Trigonal AgPd2AuIn2 from first principles

AgPd2AuIn2 was built from AgPd2AuSn2 (P3m1; itself made from Pd3AuSn2 by substitution) by replacing Sn by In.

How was it computed?
The geometry is from PBEsol (VASP, 500 eV cutoff) under symmetry constraints. Values from the machine-learned potential MACE-MPA-0 follow a separate relaxation.

Computing times, on virtual CPUs of a shared server
Method | k-points | One run
PBEsol (VASP) | 10×10×7 | 2.9 min on 1 CPU
MACE-MPA-0 | n/a | under 1 s on 1 CPU
One run is the wall time to compute the 6-atom cell from scratch, at fixed geometry with those k-points, plus any analysis of its bands, orbitals and charges, which differs between methods.

A machine-learned potential finds that this structure, once disturbed, distorts and gains at least 10 meV per atom. The density of states is a broadened average over interpolated bands, and can be 20% or more from the value at the Fermi level itself.

What does the calculation predict?
Property | PBEsol | MACE-MPA-0
Formation energy (eV/atom) | −0.324 | −0.316
Volume per atom (Å³) | 17.05 | 18.03
Density of states at E_F (states/eV per atom) | 0.39 | n/a

It has no band gap in PBEsol.

What is known of its stability?
At 0 K, MACE-MPA-0 finds almost no stiffness against one strain.

Where are the atoms?
The crystal is trigonal (P3m1). Its primitive cell in POSCAR format:
AgPd2AuIn2
1.0
4.5647 0 0
-2.2824 3.9532 0
0 0 5.6692
Pd Ag In Au
2 1 2 1
Direct
0.6667 0.3333 0.6883
0.3333 0.6667 0.9984
0 0 0.3203
0.6667 0.3333 0.1809
0 0 0.8124
0.3333 0.6667 0.4997